Crystal record: Sc2TiNi3 (P63/mmc)

This crystal was derived from Sc2MnNi3 (P63/mmc) by replacing Mn by Ti.

We optimised the atoms and lattice with plane-wave PBEsol in VASP, keeping the symmetry.

Computing times, on virtual CPUs of a shared Intel Xeon server
Method | k-points | One run
PBEsol (VASP) | 8×8×4 | not given
PBEsol+DMFT (w2dynamics) | 8×8×4 | 12 min on 8 CPUs
One run is the wall time to compute the 12-atom cell from scratch, at fixed geometry with those k-points, plus any analysis of its bands, orbitals and charges, which differs between methods. DMFT's k-points and times are for primitive cells, which can have fewer atoms, and one run covers its bands and all the iterations of its loop.

The properties listed below are for a state with no moment on Ni. The density of states is a broadened average over interpolated bands, and can be 20% or more from the value at the Fermi level itself.

Method | Formation energy (eV/atom) | Volume per atom (Å³) | Density of states within 0.4 eV of E_F (states/eV per atom)
PBEsol | −0.455 | 14.42 | 0.97

It has no band gap in PBEsol, and the states at the Fermi level are mainly Ni d, Sc d and Ti d. LDA in the program GPAW has no result, as it didn't converge within the allowed steps. Dynamical mean-field theory (PBEsol+DMFT in w2dynamics; U = 8.5 eV and J = 0.93 eV on Ni d; U = 3.7 eV and J = 0.57 eV on Ti d) describes the paramagnet at 600 K. Such results depend on U and J. The paramagnet is a Fermi liquid. It has a mass enhancement of 1.2 and no large unscreened d moment.

Hexagonal, P63/mmc (No. 194), with a = 5.059 Å, c = 7.808 Å
Sc 4f (1/3, 2/3, 0.064)
Ti 2a (0, 0, 0)
Ni 6h (0.3471, 0.1736, 1/4)